Magnetic moments of LuMn2BSi (Cmcm)

The starting structure is that of YFe2SiC (Cmcm), with Fe replaced by Mn, Y replaced by Lu, and C replaced by B.

Method
VASP relaxed the atoms and the lattice in PBE, with PBE PAW potentials (B, Si, Mn_pv, Lu_3), a 520 eV cutoff, Gaussian smearing of 0.1 eV and 8×8×4 k-points along the computed cell's own vectors. The spins are collinear and spin–orbit coupling is left out, so no moment has an orbital part. An atom's moment is the part within a sphere round it, so the atoms' moments needn't add up to the cell's. In a test, such moments on V to Ni lay typically 0.2 to 0.4 μB from measured ordered moments. In a test, a search of spin orders like the one below ended with antiparallel spins for three in four known antiferromagnets, and with parallel ones for seven in eight ferromagnets.

Computing times, on virtual CPUs of a shared server
Method | k-points | Work | Runs | Total CPU time
PBE (VASP) | 8×8×4 | 1 cell of 10 atoms, relaxed | 6 | 2.3 h
A total includes any relaxation, mostly from another method's geometry, and further runs for band edges, spin states, other properties or references, whose cells and meshes can differ.

The PBE formation energy is against the pure elements, each relaxed by the same method, and has no fitted corrections. In a test on known compounds, such values lay typically 0.05 eV per atom from measured enthalpies, and over 0.18 in one case of ten. It doesn't show whether the crystal is stable against other compounds.

Structure
The crystal is orthorhombic (Cmcm). Its 10-atom cell in POSCAR format:
LuMn2BSi
1.0
1.9136 -5.1934 0
1.9136 5.1934 0
0 0 6.9035
B Si Mn Lu
2 2 4 2
Direct
0 0 0.5
0 0 0
0.2545 0.7455 0.75
0.7455 0.2545 0.25
0.8227 0.1773 0.5724
0.1773 0.8227 0.4276
0.1773 0.8227 0.0724
0.8227 0.1773 0.9276
0.5388 0.4612 0.75
0.4612 0.5388 0.25

Spin moments in μB, in the same order of atoms:
PBE: −0.08 −0.08 −0.04 −0.04 1.09 1.09 1.09 1.09 −0.06 −0.06

Results
Property | Method and value
Net spin moment of the 10-atom cell | PBE gives 4.09 μB
Formation energy | PBE gives −0.414 eV/atom
Volume | PBE gives 13.72 Å³ per atom

In PBE the state given has parallel spins, and no gap or one of under 0.1 eV. Its spins started with sizes of 4 μB on Mn. The crystal was first relaxed from a start with parallel spins, and two other patterns of signs were then tried at that geometry. The first state is the one given. The nearest other had antiparallel spins that cancel, and lay 19 meV per atom of Mn above it. An order that wasn't tried may lie lower. The relaxation kept the symmetry of the atoms and their starting spins. Any distortions of under 0.02 Å were then averaged out.